Computed properties of Mg2GeHfO6 (Cc)

This crystal was modelled from Mg2GeSiO6 (Cc; itself made from MgSiO3 by substitution) by replacing Si by Hf.

How was it computed?
VASP relaxed the cell in r2SCAN, with PBE PAW potentials (O, Mg, Ge_d, Hf_pv), a 520 eV cutoff, Gaussian smearing of 0.02 eV. That geometry also served for the hybrid HSE06@PBE (GPAW). A copy was also relaxed with PBE (VASP).

Computing times, on virtual CPUs of a shared server
Method | k-points | One run
r2SCAN (VASP) | 3×3×4 | not given
r2SCAN (GPAW) | 3×3×4 | 11 min on 8 CPUs
PBE (VASP) | 3×3×4 | not given
MS2 (GPAW) | 3×3×4 | 7.9 min on 8 CPUs
HSE06@PBE (GPAW) | 2×2×2 | 3.5 min on 4 CPUs
One run is the wall time to compute the 20-atom cell from scratch, at fixed geometry with those k-points, plus any analysis of its bands, orbitals and charges, which differs between methods.

In PBE, the valence edge lies off the points of symmetry and was only roughly located, which at times puts the hole mass 10% or more off.

What does the calculation predict?
Property | r2SCAN | HSE06@PBE | PBE
Band gap (eV) | 3.85 | 4.97 | 3.11
Formation energy (eV/atom) | −2.786 | n/a | −2.540
Volume per atom (Å³) | 12.65 | n/a | 13.23
Harmonic-mean electron mass (m_e) | 0.425 | n/a | 0.414
Harmonic-mean hole mass (m_e) | n/a | n/a | 7.17

In r2SCAN the gap is indirect; the valence edge is mainly O p. The machine-learned potential SevenNet-l3i5+D3(BJ) has no result, as it relaxes the crystal to another structure.

Where are the atoms?
data_Mg2GeHfO6
_symmetry_space_group_name_H-M 'Cc'
_symmetry_Int_Tables_number 9
_cell_length_a 11.085
_cell_length_b 9.028
_cell_length_c 5.573
_cell_angle_alpha 90
_cell_angle_beta 114.91
_cell_angle_gamma 90
loop_
_atom_site_label
_atom_site_fract_x
_atom_site_fract_y
_atom_site_fract_z
O1 0.3685 0.0681 0.1657
O2 0.3804 0.7239 0.3192
O3 0.1218 0.2435 0.1663
O4 0.1512 0.5461 0.3604
O5 0.0979 0.0882 0.6626
O6 0.385 0.4031 0.3375
Mg1 0.4971 0.2513 0.2537
Mg2 0.4963 0.5887 0.2431
Hf1 0.2905 0.0975 0.7842
Ge1 0.2113 0.4076 0.2072